Relaxed structures: Mg6InAl

One point defect at a time was put into Mg6InAl: Mg vacancy (next to 4 Al and 8 Mg); In vacancy. The perfect cell has 32 atoms. Its lattice was held, and the atoms relaxed.

A neutral Mg vacancy (next to 4 Al and 8 Mg) in Mg6InAl (P4/mmm), 32-atom cell, relaxed in r2SCAN:
{"group": "I4/mmm", "cell": {"a": 8.822, "c": 17.667}, "sites": [["Al", "8h", 0.2432, 0.2432, 0.5], ["In", "8f", 0.25, 0.25, 0.25], ["Mg", "2b", 0, 0, 0.5], ["Mg", "4c", 0, 0.5, 0], ["Mg", "4d", 0, 0.5, 0.25], ["Mg", "4e", 0, 0, 0.2469], ["Mg", "16n", 0, 0.2456, 0.1149], ["Mg", "16n", 0, 0.2502, 0.3772]]}

A neutral Mg vacancy (next to 4 Al and 8 Mg) in Mg6InAl (P4/mmm), 32-atom cell, relaxed in PBEsol:
{"group": "I4/mmm", "cell": {"a": 8.812, "c": 17.626}, "sites": [["Al", "8h", 0.2433, 0.2433, 0.5], ["In", "8f", 0.25, 0.25, 0.25], ["Mg", "2b", 0, 0, 0.5], ["Mg", "4c", 0, 0.5, 0], ["Mg", "4d", 0, 0.5, 0.25], ["Mg", "4e", 0, 0, 0.2469], ["Mg", "16n", 0, 0.2447, 0.1145], ["Mg", "16n", 0, 0.2504, 0.3769]]}

A neutral In vacancy in Mg6InAl (P4/mmm), 32-atom cell, relaxed in r2SCAN:
{"group": "I4/mmm", "cell": {"a": 8.822, "c": 17.667}, "sites": [["Al", "4d", 0, 0.5, 0.25], ["Al", "4e", 0, 0, 0.2512], ["In", "2a", 0, 0, 0], ["In", "4c", 0, 0.5, 0], ["Mg", "8f", 0.25, 0.25, 0.25], ["Mg", "8h", 0.2491, 0.2491, 0.5], ["Mg", "16n", 0, 0.2501, 0.1294], ["Mg", "16n", 0, 0.2509, 0.3704]]}

A neutral In vacancy in Mg6InAl (P4/mmm), 32-atom cell, relaxed in PBEsol:
{"group": "I4/mmm", "cell": {"a": 8.812, "c": 17.626}, "sites": [["Al", "4d", 0, 0.5, 0.25], ["Al", "4e", 0, 0, 0.2506], ["In", "2a", 0, 0, 0], ["In", "4c", 0, 0.5, 0], ["Mg", "8f", 0.25, 0.25, 0.25], ["Mg", "8h", 0.2476, 0.2476, 0.5], ["Mg", "16n", 0, 0.25, 0.3707], ["Mg", "16n", 0, 0.2504, 0.1289]]}
